Relaxed structures: Y3Sc2GaN6

In Y3Sc2GaN6, one N atom in 18 (next to 2 Ga, 3 Sc and 1 Y) was replaced by C or P. All runs used one cell of 36 atoms, in which the atoms and the lattice relaxed.

Y3Sc2GaN6 (Cm), relaxed in r2SCAN:
{"group": "Cm", "cell": {"a": 14.504, "b": 3.339, "c": 6.741, "beta": 103.75}, "sites": [["Ga", "2a", 0.1461, 0.5, 0.3787], ["N", "2a", 0.0075, 0.5, 0.7411], ["N", "2a", 0.0089, 0.5, 0.2651], ["N", "2a", 0.1629, 0, 0.5532], ["N", "2a", 0.1671, 0, 0.0368], ["N", "2a", 0.3323, 0.5, 0.912], ["N", "2a", 0.3467, 0.5, 0.4222], ["Sc", "2a", 0.1651, 0.5, 0.8426], ["Sc", "2a", 0.4984, 0.5, 0.5084], ["Y", "2a", 0.007, 0, 0.0081], ["Y", "2a", 0.3268, 0, 0.1696], ["Y", "2a", 0.3316, 0, 0.6622]]}

Y3Sc2GaN6 (Cm), relaxed in PBEsol:
{"group": "Cm", "cell": {"a": 14.392, "b": 3.315, "c": 6.666, "beta": 103.63}, "sites": [["Ga", "2a", 0.1484, 0.5, 0.3715], ["N", "2a", 0.0074, 0.5, 0.7422], ["N", "2a", 0.0079, 0.5, 0.2653], ["N", "2a", 0.1628, 0, 0.5559], ["N", "2a", 0.167, 0, 0.0415], ["N", "2a", 0.332, 0.5, 0.9123], ["N", "2a", 0.3463, 0.5, 0.4223], ["Sc", "2a", 0.1646, 0.5, 0.8406], ["Sc", "2a", 0.4992, 0.5, 0.5077], ["Y", "2a", 0.006, 0, 0.0079], ["Y", "2a", 0.3274, 0, 0.1703], ["Y", "2a", 0.3311, 0, 0.6626]]}

Y3Sc2GaN6 (Cm), relaxed in HSE03:
{"group": "Cm", "cell": {"a": 14.464, "b": 3.33, "c": 6.713, "beta": 103.68}, "sites": [["Ga", "2a", 0.353, 0, 0.6246], ["N", "2a", 0.1538, 0, 0.5777], ["N", "2a", 0.1685, 0, 0.088], ["N", "2a", 0.3331, 0.5, 0.9593], ["N", "2a", 0.337, 0.5, 0.4472], ["N", "2a", 0.4912, 0, 0.7352], ["N", "2a", 0.4924, 0, 0.2586], ["Sc", "2a", 0.0011, 0, 0.4923], ["Sc", "2a", 0.3348, 0, 0.1561], ["Y", "2a", 0.1686, 0.5, 0.3382], ["Y", "2a", 0.1729, 0.5, 0.8301], ["Y", "2a", 0.4935, 0.5, 0.9927]]}

C substituting for N (next to 2 Ga, 3 Sc and 1 Y) in Y3Sc2GaN6 (Cm), 1 in 18, relaxed in r2SCAN:
36
Lattice="-1.5815 -3.3453 6.5599 -5.7314 -1.6706 -6.5123 7.3091 -5.0104 -0.0436" pbc="T T T"
Sc -1.096 -5.008 -5.46
N 1.067 -5.009 -4.864
Y -3.805 -3.33 -4.306
N -1.509 -3.371 -3.613
Sc 0.814 -6.673 -3.319
N 2.848 -6.688 -2.788
N -4.409 -5.014 -2.744
Ga -1.48 -1.68 -2.535
Ga -1.531 -4.981 -2.419
N 0.309 -8.34 -1.73
N 0.304 -5.008 -1.725
Y 2.823 -5.013 -1.117
Y -4.536 -3.342 -1.084
N -2.372 -3.366 -0.288
N -2.394 -6.687 -0.2
N 4.901 -5.014 -0.179
Y 7.175 -5.015 -0.107
Y -0.113 -6.681 -0.049
Y -0.078 -3.344 -0.05
N 2.304 -6.691 0.558
N -5.015 -5.016 0.598
N 2.314 -3.34 0.567
Sc 4.646 -6.729 1.004
Sc -2.664 -4.991 1.048
N -0.502 -5.012 1.69
N -0.505 -1.681 1.686
Y 1.877 -8.359 2.206
Y 1.938 -5.023 2.213
N 4.211 -4.959 2.939
C -3.08 -3.345 2.899
Sc -0.756 -6.685 3.24
Sc -0.721 -3.347 3.218
N 1.28 -6.678 3.774
Ga 4.25 -6.674 3.975
N -1.265 -5.03 4.823
Y 1.223 -5.02 5.443

C substituting for N (next to 2 Ga, 3 Sc and 1 Y) in Y3Sc2GaN6 (Cm), 1 in 18, relaxed in PBEsol:
36
Lattice="-1.5559 -3.3224 6.4853 -5.6975 -1.6583 -6.452 7.2498 -4.9754 -0.0285" pbc="T T T"
Sc -1.094 -4.973 -5.39
N 1.049 -4.973 -4.813
Y -3.778 -3.306 -4.269
N -1.498 -3.346 -3.596
Sc 0.786 -6.624 -3.277
N 2.826 -6.642 -2.753
N -4.368 -4.978 -2.721
Ga -1.515 -1.666 -2.469
Ga -1.578 -4.94 -2.34
N 0.318 -8.282 -1.709
N 0.311 -4.973 -1.706
Y 2.794 -4.978 -1.104
Y -4.507 -3.319 -1.085
N -2.342 -3.348 -0.323
N -2.364 -6.637 -0.233
N 4.869 -4.98 -0.191
Y 7.131 -4.98 -0.091
Y -0.097 -6.634 -0.049
Y -0.062 -3.321 -0.048
N 2.29 -6.644 0.554
N -4.972 -4.98 0.58
N 2.3 -3.317 0.564
Sc 4.615 -6.682 1.013
Sc -2.636 -4.96 1.047
N -0.494 -4.977 1.668
N -0.498 -1.671 1.663
Y 1.871 -8.3 2.182
Y 1.932 -4.988 2.189
N 4.189 -4.922 2.898
C -3.045 -3.323 2.85
Sc -0.758 -6.64 3.207
Sc -0.72 -3.323 3.187
N 1.284 -6.631 3.734
Ga 4.181 -6.628 3.978
N -1.229 -4.995 4.77
Y 1.218 -4.986 5.381

C substituting for N (next to 2 Ga, 3 Sc and 1 Y) in Y3Sc2GaN6 (Cm), 1 in 18, relaxed in HSE06:
36
Lattice="-1.5716 -3.3381 6.5278 -5.7167 -1.6642 -6.484 7.2863 -4.9993 -0.0377" pbc="T T T"
Sc -1.094 -4.996 -5.44
N 1.063 -4.995 -4.838
Y -3.794 -3.319 -4.286
N -1.507 -3.363 -3.597
Sc 0.804 -6.655 -3.295
N 2.844 -6.673 -2.77
N -4.395 -5 -2.733
Ga -1.505 -1.687 -2.499
Ga -1.547 -4.962 -2.378
N 0.301 -8.324 -1.722
N 0.303 -4.996 -1.711
Y 2.811 -5.001 -1.111
Y -4.522 -3.333 -1.081
N -2.35 -3.363 -0.327
N -2.371 -6.67 -0.234
N 4.895 -5.004 -0.192
Y 7.158 -5.005 -0.097
Y -0.102 -6.664 -0.042
Y -0.065 -3.337 -0.042
N 2.312 -6.679 0.559
N -4.982 -5.001 0.596
N 2.317 -3.331 0.565
Sc 4.636 -6.711 0.994
Sc -2.65 -4.983 1.031
N -0.502 -5.001 1.679
N -0.507 -1.679 1.674
Y 1.868 -8.338 2.2
Y 1.936 -5.009 2.206
N 4.198 -4.943 2.929
C -3.072 -3.337 2.895
Sc -0.755 -6.669 3.23
Sc -0.719 -3.339 3.208
N 1.287 -6.661 3.759
Ga 4.207 -6.643 3.984
N -1.261 -5.014 4.8
Y 1.221 -5.011 5.417

P substituting for N (next to 2 Ga, 3 Sc and 1 Y) in Y3Sc2GaN6 (Cm), 1 in 18, relaxed in r2SCAN:
36
Lattice="-1.5178 -3.3577 6.471 -5.9756 -1.6666 -6.5323 7.4917 -5.0217 0.0747" pbc="T T T"
Sc -1.167 -5.016 -5.38
N 0.99 -5.012 -4.848
Y -3.914 -3.328 -4.322
N -1.599 -3.438 -3.639
Sc 0.783 -6.713 -3.259
N 2.795 -6.718 -2.77
N -4.642 -5.025 -2.821
Ga -1.529 -5.004 -2.394
Ga -1.611 -2.095 -2.143
N 0.294 -5.01 -1.714
N 0.343 -1.759 -1.667
N 0.339 -8.288 -1.648
Y -4.705 -3.333 -1.188
Y 2.982 -5.014 -1.128
N -2.353 -3.264 -0.582
N -2.36 -6.789 -0.531
Y 7.284 -5.031 -0.052
Y 0.017 -6.644 -0.016
N 5.023 -5.022 -0.025
Y 0.041 -3.362 0.019
N -4.959 -5.032 0.494
N 2.375 -6.686 0.559
N 2.395 -3.347 0.579
Sc -2.685 -5.047 0.826
Sc 4.805 -6.671 1.112
N -0.601 -5.006 1.609
N -0.544 -1.697 1.637
Y 1.794 -8.393 2.099
Y 2.094 -5.037 2.234
N 4.365 -4.941 2.96
Sc -0.74 -6.687 3.209
Sc -0.676 -3.357 3.181
P 4.183 -8.383 3.268
N 1.283 -6.676 3.695
Ga 4.353 -6.293 4.434
Y 1.262 -5.049 5.357

P substituting for N (next to 2 Ga, 3 Sc and 1 Y) in Y3Sc2GaN6 (Cm), 1 in 18, relaxed in PBEsol:
36
Lattice="-1.5038 -3.3353 6.4199 -5.9181 -1.6567 -6.4809 7.42 -4.9892 0.0731" pbc="T T T"
Sc -1.162 -4.99 -5.321
N 0.98 -4.978 -4.809
Y -3.878 -3.305 -4.294
N -1.579 -3.406 -3.631
Sc 0.765 -6.663 -3.232
N -4.581 -4.993 -2.798
N 2.778 -6.673 -2.749
Ga -1.565 -4.968 -2.329
Ga -1.613 -2.073 -2.117
N 0.302 -4.978 -1.702
N 0.355 -1.744 -1.655
N 0.348 -8.238 -1.64
Y -4.661 -3.314 -1.18
Y 2.947 -4.982 -1.125
N -2.329 -3.271 -0.581
N -2.337 -6.722 -0.529
Y 7.234 -4.999 -0.052
Y 0.017 -6.603 -0.021
N 4.981 -4.989 -0.043
Y 0.044 -3.342 0.015
N -4.937 -4.998 0.486
N 2.358 -6.645 0.553
N 2.378 -3.325 0.573
Sc -2.659 -5.022 0.843
Sc 4.758 -6.625 1.11
N -0.584 -4.974 1.6
N -0.536 -1.688 1.622
Y 1.775 -8.338 2.075
Y 2.069 -5.007 2.209
N 4.328 -4.908 2.913
P 4.147 -8.329 3.233
Sc -0.742 -6.649 3.184
Sc -0.663 -3.334 3.157
N 1.282 -6.633 3.667
Ga 4.29 -6.259 4.404
Y 1.249 -5.016 5.313

P substituting for N (next to 2 Ga, 3 Sc and 1 Y) in Y3Sc2GaN6 (Cm), 1 in 18, relaxed in HSE03:
36
Lattice="-1.5136 -3.3487 6.4555 -5.9625 -1.6623 -6.5175 7.4753 -5.0098 0.0748" pbc="T T T"
Sc -1.166 -5.009 -5.365
N 0.987 -4.999 -4.837
Y -3.906 -3.319 -4.312
N -1.595 -3.433 -3.633
Sc 0.78 -6.695 -3.247
N 2.794 -6.701 -2.762
N -4.626 -5.012 -2.815
Ga -1.543 -4.995 -2.372
Ga -1.613 -2.091 -2.137
N 0.291 -4.998 -1.708
N 0.341 -1.753 -1.662
N 0.337 -8.268 -1.643
Y -4.695 -3.324 -1.184
Y 2.973 -5.002 -1.123
N -2.344 -3.265 -0.588
N -2.35 -6.76 -0.542
Y 0.017 -6.628 -0.015
N 5.018 -5.008 -0.037
Y 7.272 -5.02 -0.047
Y 0.041 -3.353 0.019
N -4.945 -5.018 0.493
N 2.374 -6.67 0.558
N 2.394 -3.338 0.578
Sc -2.679 -5.032 0.827
Sc 4.794 -6.648 1.107
N -0.598 -4.994 1.604
N -0.543 -1.692 1.631
Y 1.79 -8.371 2.097
Y 2.086 -5.025 2.229
N 4.357 -4.929 2.945
P 4.18 -8.364 3.246
Sc -0.74 -6.674 3.204
Sc -0.673 -3.349 3.175
N 1.284 -6.66 3.688
Ga 4.339 -6.28 4.425
Y 1.259 -5.036 5.345

P substituting for N (next to 2 Ga, 3 Sc and 1 Y) in Y3Sc2GaN6 (Cm), 1 in 18, relaxed in HSE06:
36
Lattice="-1.513 -3.3473 6.453 -5.9601 -1.6618 -6.5152 7.4721 -5.0076 0.0747" pbc="T T T"
Sc -1.166 -5.008 -5.363
N 0.987 -4.997 -4.835
Y -3.905 -3.317 -4.311
N -1.594 -3.431 -3.632
Sc 0.779 -6.692 -3.246
N 2.792 -6.698 -2.761
N -4.624 -5.01 -2.814
Ga -1.543 -4.992 -2.371
Ga -1.611 -2.089 -2.137
N 0.29 -4.996 -1.707
N 0.34 -1.752 -1.661
N 0.336 -8.265 -1.642
Y -4.693 -3.323 -1.184
Y 2.972 -5 -1.123
N -2.343 -3.264 -0.59
N -2.349 -6.757 -0.543
Y 0.017 -6.626 -0.015
N 5.016 -5.006 -0.037
Y 7.269 -5.017 -0.046
Y 0.041 -3.352 0.019
N -4.943 -5.016 0.493
N 2.374 -6.667 0.558
N 2.394 -3.337 0.578
Sc -2.678 -5.03 0.827
Sc 4.792 -6.645 1.107
N -0.598 -4.992 1.603
N -0.542 -1.691 1.631
Y 1.79 -8.368 2.096
Y 2.085 -5.023 2.228
N 4.355 -4.926 2.945
P 4.179 -8.359 3.245
Sc -0.74 -6.671 3.203
Sc -0.673 -3.347 3.174
N 1.283 -6.657 3.686
Ga 4.337 -6.276 4.423
Y 1.259 -5.034 5.343
